Relaxed structures: Cd2Sn2As3Sb

In Cd2Sn2As3Sb, one As atom in 12 (site 1 of 2) was replaced by P or Se. All runs used one cell of 32 atoms, in which the atoms and the lattice relaxed.

Cd2Sn2As3Sb (C2), relaxed in PBEsol:
{"group": "C2", "cell": {"a": 13.619, "b": 6.206, "c": 6.238, "beta": 116.69}, "sites": [["As", "2b", 0, 0.2342, 0.5], ["As", "4c", 0.2497, 0.7353, 0.746], ["Cd", "4c", 0.1314, 0.0002, 0.8688], ["Sb", "2a", 0, 0.7424, 0], ["Sn", "4c", 0.1279, 0.477, 0.3875]]}

P substituting for As (site 1 of 2) in Cd2Sn2As3Sb (C2), 1 in 12, relaxed in r2SCAN:
32
Lattice="2.8049 6.2375 -5.6006 -2.8049 6.2375 5.6006 13.6401 0 -0.0232" pbc="T T T"
Cd 14.256 6.241 -4.889
As 5.509 7.689 -4.174
Sn 10.249 6.081 -3.434
P 8.222 4.662 -2.812
As 1.402 7.706 -2.8
Sn 12.982 2.972 -2.178
Sn 6.196 6.081 -2.19
Sn 12.969 9.197 -2.208
As 4.152 4.579 -1.46
As 10.936 7.689 -1.45
As 4.141 10.808 -1.423
Cd 8.939 3.172 -0.834
Cd 2.189 6.241 -0.735
Cd 8.974 9.355 -0.747
Sb 6.827 1.492 -0.014
Sb 0.027 4.609 0.014
Sb 6.813 7.73 -0.009
Sb 13.613 10.846 -0.037
Cd 4.666 3.118 0.724
Cd 11.485 6.219 0.721
Cd 4.701 9.409 0.81
As 9.499 4.57 1.399
As 2.716 7.722 1.431
As 9.488 10.816 1.437
Sn 0.671 2.96 2.185
Sn 7.485 6.095 2.158
Sn 0.658 9.209 2.155
As 5.418 4.602 2.789
As -1.402 7.714 2.8
Sn 3.35 6.095 3.42
As 8.12 7.722 4.146
Cd -0.65 6.219 4.856

P substituting for As (site 1 of 2) in Cd2Sn2As3Sb (C2), 1 in 12, relaxed in PBEsol:
32
Lattice="2.7852 6.1995 -5.5629 -2.7852 6.1995 5.5629 13.5727 0 -0.0088" pbc="T T T"
Cd 14.176 6.204 -4.844
As 5.487 7.642 -4.161
Sn 10.196 6.045 -3.403
P 8.179 4.62 -2.786
As 1.393 7.637 -2.781
Sn 6.162 6.045 -2.168
Sn 12.903 9.14 -2.18
Sn 12.918 2.952 -2.148
As 4.119 4.549 -1.431
As 10.871 7.642 -1.411
As 4.111 10.739 -1.39
Cd 8.893 3.159 -0.826
Cd 2.182 6.204 -0.728
Cd 8.929 9.299 -0.733
Sb 6.796 1.502 -0.008
Sb 0.029 4.599 0.015
Sb 6.777 7.702 -0.001
Sb 13.544 10.799 -0.023
Cd 4.644 3.1 0.724
Cd 11.427 6.179 0.729
Cd 4.679 9.358 0.817
As 9.462 4.54 1.382
As 2.716 7.677 1.407
As 9.453 10.748 1.422
Sn 0.655 9.152 2.139
Sn 0.669 2.941 2.171
Sn 7.45 6.059 2.151
As 5.394 4.554 2.777
As -1.393 7.644 2.781
Sn 3.338 6.059 3.403
As 8.071 7.677 4.147
Cd -0.639 6.179 4.825

Se substituting for As (site 1 of 2) in Cd2Sn2As3Sb (C2), 1 in 12, relaxed in r2SCAN:
32
Lattice="2.8482 6.2432 -5.6015 -2.8482 6.2432 5.6015 13.848 0 -0.0255" pbc="T T T"
Cd 14.54 6.258 -4.902
As 5.545 7.714 -4.15
Sn 10.586 6.108 -3.505
Se 8.348 4.704 -2.813
As 1.424 7.739 -2.801
Sn 13.213 2.975 -2.193
Sn 13.192 9.238 -2.213
Sn 6.11 6.108 -2.122
As 11.151 7.714 -1.477
As 4.106 4.546 -1.394
As 4.197 10.847 -1.412
Cd 9.149 9.337 -0.805
Cd 9.145 3.051 -0.735
Cd 2.156 6.258 -0.725
Sb 6.899 1.523 -0.02
Sb 13.833 4.634 -0.017
Sb 6.949 7.766 -0.005
Sb 0.016 10.878 -0.009
Cd 11.647 6.241 0.705
Cd 4.703 9.294 0.709
Cd 4.699 3.094 0.779
As 9.651 4.603 1.386
As 9.743 10.789 1.368
As 2.705 7.716 1.458
Sn 7.592 6.09 2.145
Sn 0.656 2.995 2.187
Sn 0.635 9.218 2.167
As 5.5 4.622 2.788
As -1.424 7.704 2.801
Sn 3.408 6.09 3.431
As 8.294 7.716 4.118
Cd -0.647 6.241 4.871

Se substituting for As (site 1 of 2) in Cd2Sn2As3Sb (C2), 1 in 12, relaxed in PBEsol:
32
Lattice="2.7951 6.2163 -5.5787 -2.7951 6.2163 5.5787 13.6935 0 0.0275" pbc="T T T"
Cd 14.326 6.243 -4.825
As 5.479 7.667 -4.153
Sn 10.437 6.11 -3.454
Se 8.244 4.646 -2.776
As 1.398 7.677 -2.789
Sn 13.034 9.199 -2.156
Sn 13.051 2.968 -2.123
Sn 6.052 6.11 -2.097
As 4.076 4.521 -1.376
As 11.009 7.667 -1.398
As 4.124 10.787 -1.374
Cd 9.048 9.316 -0.762
Cd 9.033 3.049 -0.697
Cd 2.163 6.243 -0.726
Sb 6.807 1.524 -0.002
Sb 0.011 4.63 0.01
Sb 6.887 7.741 0.03
Sb 13.682 10.846 0.018
Cd 4.661 9.265 0.724
Cd 4.645 3.099 0.79
Cd 11.535 6.217 0.758
As 9.57 4.571 1.402
As 2.696 7.672 1.441
As 9.617 10.737 1.403
Sn 0.66 2.982 2.183
Sn 7.523 6.061 2.174
Sn 0.643 9.184 2.15
As 5.449 4.569 2.803
As -1.398 7.656 2.789
Sn 3.375 6.061 3.433
As 8.203 7.672 4.165
Cd -0.637 6.217 4.848
